Relaxed structures: MgZn3O4

Films of MgZn3O4 with (010) faces were cut to different thicknesses. Each has the bulk's composition, and bare surfaces. Indices refer to the conventional cell of the ordered crystal (Cm). On the hexagonal axes of the simpler crystal in which Mg and Zn aren't told apart, (010) is of the type {11-20}. The in-plane lattice was held at the bulk's, and all atoms relaxed.

MgZn3O4 (Cm), relaxed in PBE (VASP):
{"group": "Cm", "cell": {"a": 11.972, "b": 3.296, "c": 5.685, "beta": 118.35}, "sites": [["Mg", "2a", 0.2517, 0.5, 0.083], ["O", "2a", 0.0586, 0, 0.3918], ["O", "2a", 0.0624, 0.5, 0.8951], ["O", "2a", 0.3085, 0, 0.978], ["O", "2a", 0.3088, 0.5, 0.4734], ["Zn", "2a", 0.2505, 0, 0.5853], ["Zn", "2a", 0.4994, 0, 0.1638], ["Zn", "2a", 0.4994, 0.5, 0.6689]]}

The (010) surface of MgZn3O4 (Cm), 4.9 Å film, relaxed in PBE (VASP):
24
Lattice="10.5365 0 0 -0.0007 5.6853 0 0 0 16.2964" pbc="T T F"
O 0.729 0.995 6.501
O 5.908 0.981 6.487
O 3.298 4.716 6.506
O 8.577 4.667 6.526
Mg 2.616 0.826 6.616
Zn 7.772 0.688 6.702
Zn 5.155 4.915 6.721
Zn 10.427 5.006 6.695
O 8.569 1.82 8.148
Zn 0.065 1.914 8.148
O 3.295 1.866 8.148
Zn 5.299 1.94 8.148
Mg 7.984 3.693 8.148
O 0.642 3.824 8.148
Zn 2.653 3.775 8.148
O 5.99 3.804 8.148
Zn 7.772 0.688 9.595
Zn 5.155 4.915 9.575
Zn 10.427 5.006 9.601
Mg 2.616 0.826 9.68
O 0.729 0.995 9.795
O 5.908 0.981 9.81
O 3.298 4.716 9.79
O 8.577 4.667 9.77

The (010) surface of MgZn3O4 (Cm), 6.6 Å film, relaxed in PBE (VASP):
32
Lattice="10.5365 0 0 -0.0007 5.6853 0 0 0 17.9446" pbc="T T F"
O 0.737 0.971 6.453
O 5.884 0.976 6.498
O 3.312 4.708 6.504
O 8.56 4.718 6.543
Mg 2.621 0.805 6.615
Zn 10.416 4.999 6.726
Zn 7.749 0.733 6.761
Zn 5.16 4.912 6.829
Zn 0.034 1.913 8.013
O 3.272 1.845 8.138
Zn 5.274 1.94 8.11
Zn 2.653 3.747 8.074
Mg 7.954 3.742 8.121
O 0.638 3.812 8.136
O 8.562 1.864 8.154
O 5.969 3.799 8.208
O 0.701 0.957 9.737
Mg 2.686 0.899 9.823
O 5.907 0.97 9.809
O 3.293 4.707 9.79
O 8.54 4.688 9.807
Zn 0.005 4.783 9.834
Zn 7.922 0.904 9.871
Zn 5.302 4.755 9.931
Zn 10.429 2.069 11.116
Zn 5.148 2.156 11.219
Zn 2.48 3.575 11.184
Mg 7.889 3.647 11.33
O 3.292 1.875 11.402
O 8.581 1.865 11.441
O 0.616 3.818 11.447
O 6.005 3.814 11.492

The (010) surface of MgZn3O4 (Cm), 8.2 Å film, relaxed in PBE (VASP):
40
Lattice="10.5365 0 0 -0.0007 5.6853 0 0 0 19.5929" pbc="T T F"
O 0.723 0.983 6.491
O 5.884 0.976 6.484
O 3.292 4.724 6.504
O 8.56 4.709 6.53
Mg 2.608 0.825 6.621
Zn 7.749 0.723 6.735
Zn 10.413 5.002 6.723
Zn 5.146 4.913 6.775
Zn 0.039 1.901 8.09
O 3.273 1.872 8.136
Zn 5.276 1.922 8.118
O 8.554 1.858 8.14
Mg 7.957 3.736 8.116
O 0.633 3.81 8.134
Zn 2.648 3.776 8.102
O 5.967 3.789 8.154
Zn 7.942 0.888 9.796
O 0.666 0.974 9.796
Mg 2.664 0.954 9.796
O 5.91 0.958 9.796
O 3.269 4.733 9.796
Zn 5.274 4.731 9.796
O 8.535 4.664 9.796
Zn 0.014 4.765 9.796
O 5.967 3.789 11.439
Zn 0.039 1.901 11.503
O 3.273 1.872 11.457
Zn 5.276 1.922 11.475
O 8.554 1.858 11.453
Mg 7.957 3.736 11.477
O 0.633 3.81 11.459
Zn 2.648 3.776 11.491
Zn 5.146 4.913 12.818
Zn 7.749 0.723 12.858
Zn 10.413 5.002 12.869
Mg 2.608 0.825 12.972
O 0.723 0.983 13.102
O 5.884 0.976 13.109
O 3.292 4.724 13.089
O 8.56 4.709 13.063
